Computed properties of FeSbP (Pmn21)

This crystal was derived from RuSbP (Pmn21) by replacing Ru by Fe.

Structure relaxed by r2SCAN in the program VASP. Relaxed separately: PBEsol (VASP) and the machine-learned potential SevenNet-l3i5.

Computing times, on virtual CPUs of a shared Intel Xeon server
Method | k-points | One run
r2SCAN (VASP) | 13×7×6 | not given
PBEsol (VASP) | 13×7×6 | not given
rSCAN (VASP) | 13×7×6 | not given
mTASK (VASP) | 13×7×6 | not given
SevenNet-l3i5 | n/a | under 1 s on 1 CPU
PBEsol+DMFT (w2dynamics) | 12×6×6 | 4.4 min on 8 CPUs
One run is the wall time to compute the 6-atom cell from scratch, at fixed geometry with those k-points, plus any analysis of its bands, orbitals and charges, which differs between methods. DMFT's k-points and times are for primitive cells, which can have fewer atoms, and one run covers its bands and all the iterations of its loop.

The properties listed below are for a state with no moment on Fe. The formation energy's elemental references include orthorhombic P. The density of states is a broadened average over interpolated bands, and can be 20% or more from the value at the Fermi level itself.

The crystal is orthorhombic (Pmn21). Its primitive cell in JSON:
{"lattice_angstrom": [[2.9757, 0.0, 0.0], [0.0, 5.3484, 0.0], [0.0, 0.0, 6.0752]], "species": ["P", "P", "Fe", "Fe", "Sb", "Sb"], "fractional": [[0.0, 0.056, 0.6517], [0.5, 0.944, 0.1517], [0.0, 0.21, 0.0004], [0.5, 0.79, 0.5004], [0.0, 0.4221, 0.3751], [0.5, 0.5779, 0.8751]]}

Property | Method and value
Formation energy (eV/atom) | r2SCAN gives −0.061, PBEsol gives −0.304, SevenNet-l3i5 gives −0.222
Volume per atom (Å³) | r2SCAN gives 16.11, PBEsol gives 15.76, SevenNet-l3i5 gives 15.94
Bulk modulus (GPa) | r2SCAN gives 141, PBEsol gives 149, SevenNet-l3i5 gives 109
Density of states at E_F (states/eV per atom) | r2SCAN gives 0.19, PBEsol gives 0.38
Shear modulus (GPa) | r2SCAN gives 109, PBEsol gives 104, SevenNet-l3i5 gives 51

It has no band gap in r2SCAN, and the states at the Fermi level are mainly Fe d. LDA in the program GPAW has no result, as it didn't converge within the allowed steps. Dynamical mean-field theory (PBEsol+DMFT in w2dynamics; U = 6.6 eV and J = 0.82 eV on Fe d; a static U of 2 eV on P p and 2 eV on Sb p) describes the paramagnet at 600 K. Such results depend on U and J, and some true Mott insulators stay metals. The paramagnet is a Fermi liquid. It has a mass enhancement of 1.6 and no large unscreened d moment.

At 0 K, PBEsol finds no imaginary vibration at the zone centre.